Trigonal RbLiNb2O6 from first principles

This crystal was built from KLiNb2O6 (R3; itself made from LiNbO3 by substitution) by replacing K by Rb.

We optimised the atoms and lattice with plane-wave PBE in VASP, keeping the symmetry. We then ran the hybrid HSE06@PBE (GPAW) and r2SCAN (VASP) on the result. For comparison we relaxed it with the machine-learned potential MACE-MPA-0+D3(BJ).

Computing times, on virtual CPUs of a shared server
Method | k-points | One run
PBE (VASP) | 6×6×6 | not given
r2SCAN (VASP) | 6×6×6 | not given
HSE06@PBE (GPAW) | 3×3×3 | 2.9 min on 4 CPUs
MACE-MPA-0+D3(BJ) | n/a | under 1 s on 1 CPU
One run is the wall time to compute the 10-atom cell from scratch, at fixed geometry with those k-points, plus any analysis of its bands, orbitals and charges, which differs between methods.

The HSE06@PBE k-mesh misses a band edge, which was reached by a step of 0.14 eV along the PBE bands. In PBE, the valence edge lies off the points of symmetry and was only roughly located, which at times puts the hole mass 10% or more off.

Band gap (eV): PBE gives 3.99, HSE06@PBE gives 5.95, r2SCAN gives 4.40
Formation energy (eV/atom): PBE gives −2.569, MACE-MPA-0+D3(BJ) gives −2.581
Volume per atom (Å³): PBE gives 16.58, MACE-MPA-0+D3(BJ) gives 16.08
Bulk modulus (GPa): MACE-MPA-0+D3(BJ) gives 38
Harmonic-mean hole mass (m_e): PBE gives 2.99

In PBE the gap is nearly direct; the valence edge is mainly O p; the conduction edge is mainly Nb d.

At 0 K, MACE-MPA-0+D3(BJ) finds no imaginary vibration in a supercell of 80 atoms.

Trigonal, R3 (No. 146, hexagonal axes), with a = 5.365 Å, c = 19.958 Å
Li 3a (0, 0, 0.4385)
O 9b (0.3347, 0.0312, 0.1013), 9b (0.3271, 0.2772, 0.2110)
Rb 3a (0, 0, 0.6432)
Nb 3a (0, 0, 0.8364), 3a (0, 0, 0.1448)

Rb has 6 O at 2.86 to 3.02 Å; Li has 3 O at 1.95 Å; Nb has 6 O at 1.88 to 2.18 Å.